Computed properties of La2AlGaSe4 (Pm)

La2AlGaSe4 was modelled from LaGaSe2 (P21/m) by replacing 50% of the Ga by Al in an ordered pattern.

The geometry is from r2SCAN (VASP, 450 eV cutoff) under symmetry constraints. Values from the hybrid HSE06 (VASP) and PBEsol (VASP) follow a separate relaxation.

Computing times, on virtual CPUs of a shared Intel Xeon server
Method | k-points | One run
r2SCAN (VASP) | 5×6×3 | not given
PBEsol (VASP) | 5×6×3 | not given
MS2 (GPAW) | 5×6×3 | 14 min on 2 CPUs
HLE17 (VASP) | 5×6×3 | not given
DD-r2SCANH (VASP) | 3×3×2 | not given
HSE06 (VASP) | 3×4×2 | not given
One run is the wall time to compute the 8-atom cell from scratch, at fixed geometry with those k-points, plus any analysis of its bands, orbitals and charges, which differs between methods. One run of DD-r2SCANH (VASP) leaves out the run for its permittivity. Semilocal runs correct the energies, forces and stresses of HSE06 (VASP) for a coarse k-mesh, and a single run's time leaves them out.

The HSE06 k-mesh is coarse, which can put its gap about 0.05 eV off.

{"space_group": "Pm (No. 6)", "abc_angstrom": [5.976, 4.259, 8.319], "angles": [90, 110.28, 90], "sites": [["Al", "1b", 0.2918, 0.5, 0.8049], ["Ga", "1a", 0.7143, 0, 0.1944], ["Se", "1b", 0.7034, 0.5, 0.4192], ["Se", "1a", 0.2941, 0, 0.5839], ["Se", "1b", 0.7224, 0.5, 0.93], ["Se", "1a", 0.2743, 0, 0.0682], ["La", "1b", 0.1431, 0.5, 0.2905], ["La", "1a", 0.8566, 0, 0.7089]]}

Property | Method and value
Band gap (eV) | r2SCAN gives 1.18, HSE06 gives 1.44, PBEsol gives 0.79
Formation energy (eV/atom) | r2SCAN gives −1.546, HSE06 gives −1.535, PBEsol gives −1.369
Volume per atom (Å³) | r2SCAN gives 24.83, HSE06 gives 24.59, PBEsol gives 23.72
Bulk modulus (GPa) | r2SCAN gives 53, PBEsol gives 63

In r2SCAN the gap is indirect. r2SCAN in the program GPAW has no result, as it didn't converge within the allowed steps. PBEsol in the program GPAW has no result, as it didn't converge within the allowed steps.

At 0 K, PBEsol finds no imaginary vibration at the zone centre, though the machine-learned potential PET-OMat-S+D3(BJ) finds it unstable, with imaginary vibration in a supercell of 32 atoms (down to 65i cm⁻¹). Its r2SCAN energy of mixing from LaGaSe2 and LaAlSe2 in the P21/m structure is +5 meV/atom.